Computed properties of Cu2CdSnSe3S (Cm)

Cu2CdSnSe3S was built from Cu2CdSnSe4 (I-42m) by replacing 25% of the Se by S in an ordered pattern.

We optimised the atoms and lattice with plane-wave r2SCAN in our DFT code, keeping the symmetry. For comparison we relaxed it with the hybrid HSE06 (our DFT code), PBEsol (our DFT code) and the machine-learned potential MACE-MPA-0.

Computing times, on virtual CPUs of a shared AMD EPYC server
Method | k-points | One run
r2SCAN (our DFT code) | 6×6×6 | 3.1 min on 1 CPU
PBEsol (our DFT code) | 6×6×6 | 1.8 min on 1 CPU
mTASK (VASP) | 6×6×6 | not given
r2SCAN+D3(BJ)+SOC (our DFT code) | 6×6×6 | 2.4 min on 4 CPUs
HSE06 (our DFT code) | 3×3×3 | 2.2 min on 1 CPU
MACE-MPA-0 | n/a | under 1 s on 1 CPU
One run is the wall time to compute the 8-atom cell from scratch, at fixed geometry with those k-points, plus any analysis of its bands, orbitals and charges, which differs between methods. Semilocal runs correct the energies, forces and stresses of HSE06 (our DFT code) for a coarse k-mesh, and a single run's time leaves them out.

The formation energy's elemental references include the S8 molecule. The HSE06 k-mesh is coarse, which can put its gap about 0.1 eV off.

The crystal is monoclinic (Cm). Its primitive cell in fractional coordinates:
a, b, c = 6.965, 7.001, 6.986 Å; α, β, γ = 131.16°, 131.03°, 71.63°
Cu 0.2417 0.74 0.4712
Cu 0.7705 0.2689 0.5288
S 0.1195 0.6041 0
Se 0.394 0.3947 0.5096
Se 0.5974 0.1149 0
Se 0.8845 0.8851 0.4904
Cd 0.9994 0.99 0
Sn 0.493 0.5023 0

Cd has 1 S at 2.56 and 3 Se at 2.65 to 2.66 Å; Cu has 1 S at 2.27 and 3 Se at 2.43 to 2.45 Å; Sn has 1 S at 2.47 and 3 Se at 2.57 to 2.58 Å.

At 0 K, r2SCAN finds no imaginary vibration at the zone centre.

Band gap (eV): r2SCAN gives 0.07, HSE06 gives 0.82, PBEsol gives 0.00
Formation energy (eV/atom): r2SCAN gives −0.474, HSE06 gives −0.511, PBEsol gives −0.365, MACE-MPA-0 gives −0.391
Volume per atom (Å³): r2SCAN gives 23.67, HSE06 gives 23.97, PBEsol gives 23.12, MACE-MPA-0 gives 24.40
Bulk modulus (GPa): PBEsol gives 65, MACE-MPA-0 gives 52
Harmonic-mean electron mass (m_e): HSE06 gives 0.100
Harmonic-mean hole mass (m_e): HSE06 gives 0.42

The r2SCAN gap is so narrow that the bands may be crossed or inverted.